Relaxed structures: HfZrSi2O8

The amount of Ga in HfZrSi2O8 was varied, by putting it in place of one Si atom (site 2 of 2) in cells of 36 and 24 atoms. In each cell the atoms and the lattice relaxed.

Ga substituting for Si (site 2 of 2) in HfZrSi2O8 (I-4m2), 16.7% Ga, spin-polarized, relaxed in PBEsol (Quantum ESPRESSO):
{"group": "I-4m2", "cell": {"a": 6.608, "c": 18.199}, "sites": [["Ga", "2c", 0, 0.5, 0.25], ["Hf", "2d", 0, 0.5, 0.75], ["Hf", "4f", 0, 0.5, 0.083], ["O", "8i", 0, 0.1837, 0.1067], ["O", "8i", 0, 0.1858, 0.773], ["O", "8i", 0, 0.1863, 0.4422], ["O", "8i", 0, 0.3074, 0.3197], ["O", "8i", 0, 0.315, 0.9769], ["O", "8i", 0, 0.3173, 0.6433], ["Si", "2b", 0, 0, 0.5], ["Si", "4e", 0, 0, 0.1675], ["Si", "4f", 0, 0.5, 0.5829], ["Zr", "2a", 0, 0, 0], ["Zr", "4e", 0, 0, 0.3372]]}

Ga substituting for Si (site 2 of 2) in HfZrSi2O8 (I-4m2), 25% Ga, relaxed in PBEsol (Quantum ESPRESSO):
{"group": "P-4m2", "cell": {"a": 6.618, "c": 6.105}, "sites": [["Ga", "1d", 0, 0, 0.5], ["Hf", "1a", 0, 0, 0], ["Hf", "1c", 0.5, 0.5, 0.5], ["O", "4j", 0, 0.1942, 0.7092], ["O", "4j", 0, 0.3163, 0.086], ["O", "4k", 0.1863, 0.5, 0.4395], ["O", "4k", 0.3174, 0.5, 0.8207], ["Si", "1b", 0.5, 0.5, 0], ["Si", "2g", 0, 0.5, 0.2642], ["Zr", "2g", 0, 0.5, 0.7678]]}
